Crystal record: AgNiCrO4 (P21/m)

The starting structure is that of LiNiPO4 (Cmcm), with P replaced by Cr, and Li replaced by Ag.

VASP relaxed the atoms and the lattice in PBE+U, with PBE PAW potentials (O, Cr_pv, Ni_pv, Ag), a 520 eV cutoff, Gaussian smearing of 0.05 eV, U = 3.7 eV on Cr d, U = 6.2 eV on Ni d and 4×4×3 k-points along the computed cell's own vectors. r2SCAN was run once at that geometry, with no U, from the same starting spins. Its potential for Cr has the 3p shell in the core. The spins are collinear and spin–orbit coupling is left out, so no moment has an orbital part. An atom's moment is the part within a sphere round it, so the atoms' moments needn't add up to the cell's. In a test, such moments on V to Ni lay typically 0.2 to 0.4 μB from measured ordered moments. In a test, a search of spin orders like the one below ended with antiparallel spins for three in four known antiferromagnets, and with parallel ones for seven in eight ferromagnets.

Computing times, on virtual CPUs of a shared Intel Xeon server
Method | k-points | Work | Runs | Total CPU time
PBE+U (VASP) | 4×4×3 | 1 cell of 28 atoms, relaxed | 20 | 22 h
r2SCAN (VASP) | 4×4×3 | 1 cell of 28 atoms, fixed geometry | 1 | 2.2 h
A total includes any relaxation, mostly from another method's geometry, and further runs for band edges, spin states, other properties or references, whose cells and meshes can differ.

The relaxed crystal lies within 0.1 Å of the higher symmetry Cmcm. In a test of crystals so near a higher symmetry, about one in twenty had stopped over 1 meV per atom short of its minimum. The PBE+U formation energy is against the pure elements, each relaxed by the same method but with no U on Cr or Ni. It includes the fitted corrections of Wang et al. (2021) that the Materials Project uses: −0.687 eV for each O, −1.999 eV for each Cr and −2.541 eV for each Ni. In a test on known compounds, such values lay typically 0.05 eV per atom from measured enthalpies, and over 0.18 in one case of ten. It doesn't show whether the crystal is stable against other compounds.

Property | Method and value
Net spin moment of the 28-atom cell | PBE+U gives 0.00 μB, r2SCAN gives 0.00 μB
Formation energy | PBE+U gives −1.238 eV/atom
Volume | PBE+U gives 12.04 Å³ per atom

In PBE+U the state given has antiparallel spins that cancel, and a gap at the computed k-points. Its spins started with sizes of 4 μB on Cr and 3 μB on Ni. The cell was doubled to hold this order. The crystal was first relaxed from a start with parallel spins, and two other patterns of signs were then tried at that geometry. The lower lay 18 meV per atom of Cr or Ni below the first state, so it was relaxed in its turn and is the one given. The first had parallel spins, with a net moment of 12.00 μB for this cell. An order that wasn't tried may lie lower. The relaxation kept the symmetry of the atoms and their starting spins. Any distortions of under 0.02 Å were then averaged out. The crystal started in the space group Cmcm and ended in P21/m. That change may belong to this one state at 0 K, and need not be seen in a sample.

The crystal is monoclinic (P21/m). Its 28-atom cell in JSON:
{"lattice_angstrom": [[-2.8214, 4.5345, 0.0], [0.0, 0.0, -6.6302], [-8.4097, -4.5002, 0.0]], "species": ["O", "O", "O", "O", "O", "O", "O", "O", "O", "O", "O", "O", "O", "O", "O", "O", "Cr", "Cr", "Cr", "Cr", "Ni", "Ni", "Ni", "Ni", "Ag", "Ag", "Ag", "Ag"], "fractional": [[0.0824, 0.5544, 0.6391], [0.0824, 0.9456, 0.6391], [0.4176, 0.0544, 0.8609], [0.4176, 0.4456, 0.8609], [0.8067, 0.75, 0.8911], [0.567, 0.75, 0.6491], [0.933, 0.25, 0.8509], [0.6933, 0.25, 0.6089], [0.5824, 0.5544, 0.1391], [0.5824, 0.9456, 0.1391], [0.9176, 0.0544, 0.3609], [0.9176, 0.4456, 0.3609], [0.3067, 0.75, 0.3911], [0.067, 0.75, 0.1491], [0.433, 0.25, 0.3509], [0.1933, 0.25, 0.1089], [0.2667, 0.75, 0.578], [0.2333, 0.25, 0.922], [0.7667, 0.75, 0.078], [0.7333, 0.25, 0.422], [0.75, 0.5, 0.75], [0.75, 0.0, 0.75], [0.25, 0.5, 0.25], [0.25, 0.0, 0.25], [0.2702, 0.75, 0.9089], [0.2298, 0.25, 0.5911], [0.7702, 0.75, 0.4089], [0.7298, 0.25, 0.0911]]}

Spin moments in μB, in the same order of atoms:
PBE+U: 0.00 0.00 0.00 0.00 0.07 0.00 0.00 0.07 0.00 0.00 0.00 0.00 −0.07 0.00 0.00 −0.07 1.19 1.19 −1.19 −1.19 1.79 1.79 −1.79 −1.79 −0.03 −0.03 0.03 0.03
r2SCAN: 0.04 0.04 0.04 0.04 0.10 0.04 0.04 0.10 −0.04 −0.04 −0.04 −0.04 −0.10 −0.04 −0.04 −0.10 1.07 1.07 −1.07 −1.07 1.64 1.64 −1.64 −1.64 −0.02 −0.02 0.02 0.02